Relaxed structures: GeSiO4

Biaxial strain was applied to GeSiO4 in the (001) plane. Positive strain is tensile. Indices refer to the conventional cell of the ordered crystal (P21). On the tetragonal axes of the simpler crystal in which Si and Ge aren't told apart, (001) is of the type {001}. The atoms and the rest of the lattice relaxed, so that the only stress is the imposed one.

GeSiO4 (P21), -0.75% biaxial strain in the (001) plane, relaxed in PBEsol (GPAW) (doubtful):
{"group": "P2_1", "cell": {"a": 4.938, "b": 4.975, "c": 7.03, "beta": 90.18}, "sites": [["Ge", "2a", 0.0704, 0.1868, 0.1287], ["O", "2a", 0.0238, 0.838, 0.0892], ["O", "2a", 0.1034, 0.7869, 0.6649], ["O", "2a", 0.4156, 0.2428, 0.1798], ["O", "2a", 0.4861, 0.1279, 0.5583], ["Si", "2a", 0.4281, 0.8176, 0.6208]]}

GeSiO4 (P21), +0.75% biaxial strain in the (001) plane, relaxed in PBEsol (GPAW) (doubtful):
{"group": "P2_1", "cell": {"a": 5.012, "b": 5.05, "c": 7.012, "beta": 90.26}, "sites": [["Ge", "2a", 0.0666, 0.1906, 0.128], ["O", "2a", 0.0231, 0.8467, 0.0886], ["O", "2a", 0.1126, 0.7875, 0.6685], ["O", "2a", 0.4064, 0.2462, 0.1801], ["O", "2a", 0.4887, 0.1162, 0.5535], ["Si", "2a", 0.4321, 0.8128, 0.6216]]}

GeSiO4 (P21), +1.5% biaxial strain in the (001) plane, relaxed in PBEsol (GPAW) (doubtful):
{"group": "P2_1", "cell": {"a": 5.049, "b": 5.087, "c": 7.004, "beta": 90.3}, "sites": [["Ge", "2a", 0.0646, 0.1926, 0.1277], ["O", "2a", 0.0226, 0.851, 0.0883], ["O", "2a", 0.1173, 0.7881, 0.6704], ["O", "2a", 0.4018, 0.248, 0.1803], ["O", "2a", 0.4902, 0.11, 0.5508], ["Si", "2a", 0.4342, 0.8103, 0.622]]}

GeSiO4 (P21), +1.5% biaxial strain in the (001) plane, other dimensions held, relaxed in PBEsol (GPAW) (doubtful):
{"group": "P2_1", "cell": {"a": 5.049, "b": 5.087, "c": 7.019, "beta": 90.22}, "sites": [["Ge", "2a", 0.0645, 0.193, 0.1276], ["O", "2a", 0.022, 0.8516, 0.0878], ["O", "2a", 0.1177, 0.7882, 0.6708], ["O", "2a", 0.4015, 0.2478, 0.1809], ["O", "2a", 0.4905, 0.1095, 0.5505], ["Si", "2a", 0.4345, 0.81, 0.622]]}
